Computed properties of CsKCd2As2 (P3m1)

CsKCd2As2 was built from CsKPb2As2 (P3m1) by replacing Pb by Cd.

We optimised the atoms and lattice with plane-wave r2SCAN in VASP, keeping the symmetry. We then ran the hybrid HSE06 (VASP) on the result. For comparison we relaxed it with PBEsol (VASP) and the machine-learned potential PET-OMat-S+D3(BJ).

Computing times, on virtual CPUs of a shared Intel Xeon server
Method | k-points | One run
r2SCAN (VASP) | 6×6×2 | not given
r2SCAN (GPAW) | 6×6×2 | 95 s on 2 CPUs
PBEsol (VASP) | 6×6×2 | not given
MVS (VASP) | 6×6×2 | not given
rSCAN (GPAW) | 6×6×2 | 2.4 min on 2 CPUs
HSEsol (VASP) | 5×5×2 | not given
HSE06 (VASP) | 5×5×2 | not given
PET-OMat-S+D3(BJ) | n/a | under 1 s on 1 CPU
One run is the wall time to compute the 6-atom cell from scratch, at fixed geometry with those k-points, plus any analysis of its bands, orbitals and charges, which differs between methods. Semilocal runs correct the energies, forces and stresses of HSEsol (VASP) and HSE06 (VASP) for a coarse k-mesh, and a single run's time leaves them out.

A machine-learned potential finds that this structure, once disturbed, distorts and gains at least 24 meV per atom. The HSE06 k-mesh is coarse, which can put its gap about 0.1 eV off.

Trigonal, P3m1 (No. 156), with a = 4.558 Å, c = 11.908 Å
K 1b (1/3, 2/3, 0.5037)
As 1a (0, 0, 0.6901), 1b (1/3, 2/3, 0.2210)
Cs 1a (0, 0, 0.0026)
Cd 1c (2/3, 1/3, 0.2475), 1c (2/3, 1/3, 0.7138)

Band gap (eV): r2SCAN gives 0.00, HSE06 gives 0.27, PBEsol gives 0.00
Formation energy (eV/atom): r2SCAN gives −0.453, PBEsol gives −0.308, PET-OMat-S+D3(BJ) gives −0.284
Volume per atom (Å³): r2SCAN gives 35.71, PBEsol gives 34.73, PET-OMat-S+D3(BJ) gives 34.87
Highest TO phonon at Γ (cm⁻¹): PBEsol gives 179, PET-OMat-S+D3(BJ) gives 182

It has no band gap in r2SCAN. MVS in the program VASP disagrees on the band gap, giving 0.61 eV.

At 0 K, r2SCAN finds a vibration that is very soft or unstable.